Computed properties of HfTiWC (P-6m2)

The starting structure is that of Nb2AlC (P6_3/mmc), with Al replaced by Ti and Nb replaced by equal parts of Hf and W in one ordered arrangement.

Method
r2SCAN: meta-GGA DFT (VASP), gave the structure
PBEsol: plane-wave DFT (GPAW), relaxed for itself
MACE-MPA-0: machine-learned potential, relaxed for itself
PW91: plane-wave DFT (VASP), relaxed for itself

Computing times, on virtual CPUs of a shared server
Method | k-points | One run
r2SCAN (VASP) | 13×13×3 | not given
r2SCAN (GPAW) | 13×13×3 | 2.2 min on 8 CPUs
PBEsol (GPAW) | 13×13×3 | 3.5 min on 2 CPUs
PW91 (VASP) | 13×13×3 | not given
LAK (VASP) | 13×13×3 | not given
MACE-MPA-0 | n/a | under 1 s on 1 CPU
One run is the wall time to compute the 8-atom cell from scratch, at fixed geometry with those k-points, plus any analysis of its bands, orbitals and charges, which differs between methods.

A machine-learned potential finds that this structure, once disturbed, distorts and gains at least 16 meV per atom. The density of states is a broadened average over interpolated bands, and can be 20% or more from the value at the Fermi level itself. The formation energy's elemental references include diamond-cubic C.

Properties
Property | Method and value
Formation energy (eV/atom) | r2SCAN gives −0.260, PBEsol gives −0.220, MACE-MPA-0 gives −0.300, PW91 gives −0.222
Volume per atom (Å³) | r2SCAN gives 15.11, PBEsol gives 14.84, MACE-MPA-0 gives 15.00, PW91 gives 15.25
Bulk modulus (GPa) | MACE-MPA-0 gives 181
Density of states at E_F (states/eV per atom) | r2SCAN gives 0.82, PBEsol gives 0.97, PW91 gives 0.98

It has no band gap in r2SCAN, and the states at the Fermi level are mainly Ti d and W d.

Stability
At 0 K, MACE-MPA-0 finds no imaginary vibration in a supercell of 32 atoms.

Structure
{"space_group": "P-6m2 (No. 187)", "abc_angstrom": [3.075, 3.075, 14.762], "angles": [90, 90, 120], "sites": [["C", "2g", 0, 0, 0.2376], ["Ti", "1d", 0.3333, 0.6667, 0.5], ["Ti", "1e", 0.6667, 0.3333, 0], ["Hf", "2i", 0.6667, 0.3333, 0.3311], ["W", "2h", 0.3333, 0.6667, 0.1572]]}